Relaxed structures: GaAlBAs3

Films of GaAlBAs3 with (11-20) faces were cut to different thicknesses. Each has the bulk's composition, and bare surfaces. Indices refer to the conventional cell of the ordered crystal (P3m1). The in-plane lattice was held at the bulk's, and all atoms relaxed.

The (11-20) surface of GaAlBAs3 (P3m1), 3.8 Å film, relaxed in r2SCAN:
12
Lattice="9.4638 0 0 0 6.5943 0 0 0 14.9198" pbc="T T F"
As 5.329 0.79 6.146
As 2.023 3.27 6.193
As 8.815 5.298 6.79
Al 3.156 1.342 7.142
B 0.237 3.477 7.158
Ga 6.466 5.606 7.343
Ga 6.466 2.308 7.577
B 0.237 0.18 7.762
Al 3.156 4.639 7.778
As 8.815 2.001 8.13
As 2.023 6.567 8.727
As 5.329 4.087 8.773

The (11-20) surface of GaAlBAs3 (P3m1), 3.8 Å film, relaxed in PBE:
12
Lattice="9.5556 0 0 0 6.6505 0 0 0 14.9198" pbc="T T F"
As 5.369 0.791 6.115
As 2.034 3.302 6.168
As 8.916 5.338 6.784
Al 3.185 1.363 7.151
B 0.247 3.504 7.157
Ga 6.527 5.653 7.35
Ga 6.527 2.328 7.569
B 0.247 0.179 7.762
Al 3.185 4.688 7.769
As 8.916 2.013 8.136
As 5.369 4.117 8.805
As 2.034 6.627 8.751

The (11-20) surface of GaAlBAs3 (P3m1), 5.8 Å film, relaxed in r2SCAN:
18
Lattice="9.4638 0 0 0 6.5943 0 0 0 16.8397" pbc="T T F"
As 5.589 1.203 6.124
As 2.009 3.302 6.161
Al 3.214 1.335 6.746
Ga 6.314 5.676 6.888
As 8.792 5.274 7.163
B 0.447 3.48 7.519
B 0.193 0.13 8.42
Ga 6.31 1.972 8.42
As 8.785 1.99 8.42
Al 2.638 4.047 8.42
As 5.189 4.188 8.42
As 2.23 6.483 8.42
B 0.447 3.48 9.321
As 8.792 5.274 9.677
Ga 6.314 5.676 9.951
Al 3.214 1.335 10.094
As 5.589 1.203 10.715
As 2.009 3.302 10.679

The (11-20) surface of GaAlBAs3 (P3m1), 5.8 Å film, relaxed in PBE:
18
Lattice="9.5556 0 0 0 6.6505 0 0 0 16.8397" pbc="T T F"
As 5.643 1.229 6.09
As 2.014 3.339 6.138
Al 3.251 1.365 6.752
Ga 6.374 5.725 6.873
As 8.897 5.314 7.147
B 0.454 3.501 7.516
B 0.203 0.119 8.42
Ga 6.363 1.97 8.42
As 8.88 1.998 8.42
Al 2.65 4.07 8.42
As 5.221 4.218 8.42
As 2.25 6.533 8.42
B 0.454 3.501 9.324
As 8.897 5.314 9.693
Ga 6.374 5.725 9.967
Al 3.251 1.365 10.088
As 5.643 1.229 10.75
As 2.014 3.339 10.702

The (11-20) surface of GaAlBAs3 (P3m1), 7.7 Å film, relaxed in r2SCAN:
24
Lattice="9.4638 0 0 0 6.5943 0 0 0 18.7595" pbc="T T F"
As 5.54 1.134 6.087
As 1.976 3.322 6.174
As 8.963 5.42 6.746
Al 3.195 1.309 6.817
Ga 6.549 5.712 6.936
B 0.199 3.464 7.166
Ga 6.323 2.056 8.243
Al 2.945 4.271 8.229
As 8.824 2.114 8.483
As 5.393 4.278 8.454
As 2.117 6.526 8.477
B 0.027 6.553 8.497
As 5.393 0.981 10.306
As 2.117 3.229 10.282
B 0.027 3.256 10.263
As 8.824 5.411 10.277
Al 2.945 0.974 10.53
Ga 6.323 5.353 10.517
B 0.199 0.167 11.594
Ga 6.549 2.415 11.824
Al 3.195 4.606 11.943
As 8.963 2.123 12.013
As 1.976 0.025 12.586
As 5.54 4.431 12.673

The (11-20) surface of GaAlBAs3 (P3m1), 7.7 Å film, relaxed in PBE:
24
Lattice="9.5556 0 0 0 6.6505 0 0 0 18.7595" pbc="T T F"
As 5.588 1.155 6.032
As 1.977 3.359 6.133
As 9.073 5.453 6.738
Al 3.228 1.338 6.809
Ga 6.616 5.767 6.911
B 0.21 3.485 7.167
Ga 6.382 2.072 8.221
Al 2.961 4.299 8.215
As 5.435 4.318 8.449
As 8.922 2.126 8.484
B 0.033 6.605 8.497
As 2.131 6.578 8.471
As 5.435 0.993 10.311
B 0.033 3.279 10.262
As 2.131 3.253 10.288
As 8.922 5.451 10.276
Al 2.961 0.974 10.544
Ga 6.382 5.397 10.538
B 0.21 0.16 11.592
Ga 6.616 2.442 11.849
As 9.073 2.128 12.022
Al 3.228 4.663 11.95
As 1.977 0.034 12.626
As 5.588 4.48 12.727

The (11-20) surface of GaAlBAs3 (P3m1), 9.6 Å film, relaxed in r2SCAN:
30
Lattice="9.4638 0 0 0 6.5943 0 0 0 20.6793" pbc="T T F"
As 5.569 1.179 6.1
As 1.96 3.349 6.185
Al 3.206 1.336 6.777
As 8.967 5.431 6.8
Ga 6.55 5.739 6.913
B 0.22 3.479 7.227
Ga 6.369 2.079 8.27
Al 2.905 4.273 8.279
As 5.364 4.272 8.366
As 2.122 6.539 8.408
As 8.841 2.125 8.561
B 0.031 6.548 8.57
Al 3.092 1.028 10.34
As 5.531 1.051 10.34
B 0.002 3.244 10.34
As 2.097 3.246 10.34
Ga 6.342 5.373 10.34
As 8.854 5.466 10.34
As 8.841 2.125 12.119
B 0.031 6.548 12.109
As 5.364 4.272 12.314
As 2.122 6.539 12.271
Ga 6.369 2.079 12.409
Al 2.905 4.273 12.401
B 0.22 3.479 13.452
Ga 6.55 5.739 13.766
Al 3.206 1.336 13.902
As 8.967 5.431 13.879
As 1.96 3.349 14.495
As 5.569 1.179 14.58

The (11-20) surface of GaAlBAs3 (P3m1), 9.6 Å film, relaxed in PBE:
30
Lattice="9.5556 0 0 0 6.6505 0 0 0 20.6793" pbc="T T F"
As 5.62 1.201 6.036
As 1.956 3.386 6.133
Al 3.24 1.369 6.762
As 9.081 5.466 6.79
Ga 6.619 5.795 6.878
B 0.235 3.501 7.225
Ga 6.433 2.093 8.238
Al 2.913 4.299 8.256
As 5.402 4.306 8.338
As 2.138 6.593 8.391
As 8.94 2.138 8.556
B 0.037 6.602 8.566
Al 3.124 1.037 10.34
As 5.585 1.065 10.34
B 0.001 3.265 10.34
As 2.103 3.269 10.34
Ga 6.399 5.415 10.34
As 8.952 5.509 10.34
As 8.94 2.138 12.124
B 0.037 6.602 12.113
As 5.402 4.306 12.341
As 2.138 6.593 12.288
Ga 6.433 2.093 12.441
Al 2.913 4.299 12.423
B 0.235 3.501 13.454
Ga 6.619 5.795 13.801
Al 3.24 1.369 13.917
As 9.081 5.466 13.889
As 1.956 3.386 14.546
As 5.62 1.201 14.643
